Crystal record: LaRhCuZn (R3m)

The starting structure is a calculated one from the Alexandria database (agm005212154).

How was it computed?
r2SCAN: meta-GGA DFT (our DFT code), gave the structure
HSE06: hybrid DFT (our DFT code), at the r2SCAN geometry
PBEsol: plane-wave DFT (our DFT code), relaxed for itself
MACE-MPA-0: machine-learned potential, relaxed for itself

Computing times, on virtual CPUs of a shared AMD EPYC server
Method | k-points | One run
r2SCAN (our DFT code) | 11×11×11 | 70 s on 1 CPU
r2SCAN (VASP) | 11×11×11 | not given
PBEsol (our DFT code) | 11×11×11 | 40 s on 1 CPU
MS-PBEl (VASP) | 11×11×11 | not given
r2SCAN+SOC (our DFT code) | 11×11×11 | 3.2 min on 2 CPUs
HSE06 (our DFT code) | 10×10×10 | 2.6 min on 8 CPUs
MACE-MPA-0 | n/a | under 1 s on 1 CPU
One run is the wall time to compute the 4-atom cell from scratch, at fixed geometry with those k-points, plus any analysis of its bands, orbitals and charges, which differs between methods.

The Fermi velocity is from interpolated bands, which at times puts it 10 to 20% too low. HSE06 tends to make a metal's bands too wide and its moments too large, so a GGA is often nearer to measurement. The density of states is a broadened average over interpolated bands, and can be 20% or more from the value at the Fermi level itself.

Where are the atoms?
{"space_group": "R3m (No. 160, hexagonal axes)", "abc_angstrom": [4.299, 4.299, 14.668], "angles": [90, 90, 120], "sites": [["Cu", "3a", 0, 0, 0.8023], ["Zn", "3a", 0, 0, 0.5062], ["Rh", "3a", 0, 0, 0.2042], ["La", "3a", 0, 0, 0.9998]]}

What does the calculation predict?
Property | r2SCAN | HSE06 | PBEsol | MACE-MPA-0
Formation energy (eV/atom) | −0.470 | n/a | −0.399 | −0.457
Volume per atom (Å³) | 19.56 | n/a | 18.93 | 19.92
Bulk modulus (GPa) | n/a | n/a | 85 | 67
Density of states at E_F (states/eV per atom) | 0.48 | 0.39 | 0.50 | n/a
Shear modulus (GPa) | n/a | n/a | 30 | 23
Debye temperature from elasticity (K) | n/a | n/a | 239 | 211
Highest phonon at Γ (cm⁻¹) | n/a | n/a | 235 | 208
Mean Fermi velocity (10⁵ m/s) | 4.4 | 5.2 | 4.2 | n/a

It has no band gap in r2SCAN. It has none in HSE06 either.

What is known of its stability?
At 0 K, PBEsol finds no imaginary vibration at the zone centre.